Crystal record: TiMoCu2 (Imm2)

This crystal was built from TiMoAl2 (Imm2) by replacing Al by Cu.

Structure relaxed by r2SCAN in a DFT program. Relaxed separately: the hybrid HSE06.

Computing times, on virtual CPUs of a shared Intel Xeon server
Method | k-points | One run
r2SCAN | 11×11×11 | 2.4 min on 1 CPU
r2SCAN+D3(BJ)-ATM | 11×11×11 | 81 s on 1 CPU
HSE06 | 9×9×9 | 1.8 min on 4 CPUs
PBEsol+DMFT (w2dynamics) | 12×12×12 | not given
One run is the wall time to compute the 4-atom cell from scratch, at fixed geometry with those k-points, plus any analysis of its bands, orbitals and charges, which differs between methods. DMFT's k-points and times are for primitive cells, which can have fewer atoms, and one run covers its bands and all the iterations of its loop.

To within 0.02 Å, the relaxed crystal has the higher symmetry I-4m2. In a test of crystals so near a higher symmetry, about one in twenty had stopped over 1 meV per atom short of its minimum. The plasma energy is the unscreened one, from the bands' slopes on the Fermi surface, which was sampled on a fine grid of its own, and not on the k-mesh. It is not the plasmon's energy, which is shifted by transitions between bands. Among metals that have been measured, Drude fits to optical data mostly come within 10% of such values for simple and noble metals. They are up to about 40% lower for transition metals and their compounds, and lower still for strongly correlated ones. The mean over directions is a root mean square. The product ρλ of resistivity and mean free path follows from the Fermi surface alone, which was sampled on a fine grid of its own, and not on the k-mesh. It assumes one mean free path λ for all electrons, and gives neither ρ nor λ by itself. The smaller it is, the less resistivity a thin film's or wire's surfaces add. As a guide to real films it is rough: among metals that have been measured, fits to resistivity against thickness match it for some, and are larger for most, at times tenfold. The mean over directions is a harmonic one. HSE06 tends to make a metal's bands too wide and its moments too large, so a GGA is often nearer to measurement.

The crystal is orthorhombic (Imm2). Its primitive cell in JSON:
{"lattice_angstrom": [[-3.7337, 0.0, 0.0], [0.0, 3.727, 0.0], [1.8669, -1.8635, -3.9548]], "species": ["Cu", "Cu", "Ti", "Mo"], "fractional": [[0.4936, 0.4936, 0.9872], [0.2438, 0.7438, 0.4877], [0.9937, 0.9937, 0.9874], [0.7437, 0.2437, 0.4873]]}

Property | Method and value
Formation energy (eV/atom) | r2SCAN gives 0.175, HSE06 gives 0.267
Volume per atom (Å³) | r2SCAN gives 13.76, HSE06 gives 13.83
Drude plasma energy (mean over directions), in eV | r2SCAN gives 3.51
Resistivity times mean free path, ρλ (mean over directions), in 10⁻¹⁶ Ω m² | r2SCAN gives 11.5

It has no band gap in r2SCAN, and the states at the Fermi level are mainly Mo d and Ti d. It has none in HSE06 either. The machine-learned potential MACE-MPA-0 has no result, as it relaxes the crystal to another structure. The force field EAM has no result, as it relaxes the crystal to another structure. Dynamical mean-field theory (PBEsol+DMFT in w2dynamics; U = 3.2 eV and J = 0.53 eV on Mo d; U = 3.7 eV and J = 0.57 eV on Ti d) describes the paramagnet at 600 K. Such results depend on U and J. The paramagnet is a Fermi liquid. It has a mass enhancement of 1.2 and no large unscreened d moment.

At 0 K, PBEsol in a DFT program finds an imaginary vibration in a supercell of 256 atoms, which may only come from too few k-points. In r2SCAN it is unstable against its elements.